Ni2Cu2Al3 (R3m)

The starting structure is that of Al (Fm-3m), with 2/7 of the Al replaced by Ni and 2/7 of the Al replaced by Cu in one ordered arrangement.

Our DFT code relaxed the cell in r2SCAN, with our DFT code's soft PAW datasets, plane waves to 500 eV, Gaussian smearing of 0.1 eV. That geometry also served for the hybrid HSE06 (our DFT code). A copy was also relaxed with PBEsol (our DFT code).

Computing times, on virtual CPUs of a shared AMD EPYC server
Method | k-points | One run
r2SCAN (our DFT code) | 15×15×15 | 3.9 min on 4 CPUs
r2SCAN (VASP) | 15×15×15 | not given
PBEsol (our DFT code) | 15×15×15 | 2.7 min on 1 CPU
MS0 (VASP) | 15×15×15 | not given
r2SCAN+rVV10 (our DFT code) | 15×15×15 | 2.7 min on 1 CPU
HSE06 (our DFT code) | 14×14×14 | 2 min on 16 CPUs
PBEsol+DMFT (w2dynamics) | 14×14×14 | not given
One run is the wall time to compute the 7-atom cell from scratch, at fixed geometry with those k-points, plus any analysis of its bands, orbitals and charges, which differs between methods. DMFT's k-points and times are for primitive cells, which can have fewer atoms, and one run covers its bands and all the iterations of its loop.

The properties listed below are for a state with no moment on Ni. HSE06 tends to make a metal's bands too wide and its moments too large, so a GGA is often nearer to measurement. The density of states is a broadened average over interpolated bands, and can be 20% or more from the value at the Fermi level itself.

{"space_group": "R3m (No. 160, hexagonal axes)", "abc_angstrom": [2.693, 2.693, 42.303], "angles": [90, 90, 120], "sites": [["Al", "3a", 0, 0, 0.1387], ["Al", "3a", 0, 0, 0.5699], ["Al", "3a", 0, 0, 0.2919], ["Ni", "3a", 0, 0, 0.002], ["Ni", "3a", 0, 0, 0.4281], ["Cu", "3a", 0, 0, 0.715], ["Cu", "3a", 0, 0, 0.8546]]}

Property | Method and value
Formation energy (eV/atom) | r2SCAN gives −0.103, PBEsol gives −0.110
Volume per atom (Å³) | r2SCAN gives 12.65, PBEsol gives 12.62
Bulk modulus (GPa) | PBEsol gives 136
Density of states at E_F (states/eV per atom) | r2SCAN gives 0.50, HSE06 gives 0.35, PBEsol gives 0.54
Shear modulus (GPa) | PBEsol gives 58
Debye temperature from elasticity (K) | PBEsol gives 440

It has no band gap in r2SCAN. It has none in HSE06 either. The force field EAM disagrees on the shear modulus, giving 28 GPa. Dynamical mean-field theory (PBEsol+DMFT in w2dynamics; U = 8.5 eV and J = 0.93 eV on Ni d) describes the paramagnet at 600 K. Such results depend on U and J. The paramagnet is a Fermi liquid. It has a mass enhancement of 1.3 and no large unscreened d moment.

At 0 K, PBEsol finds no imaginary vibration at the zone centre.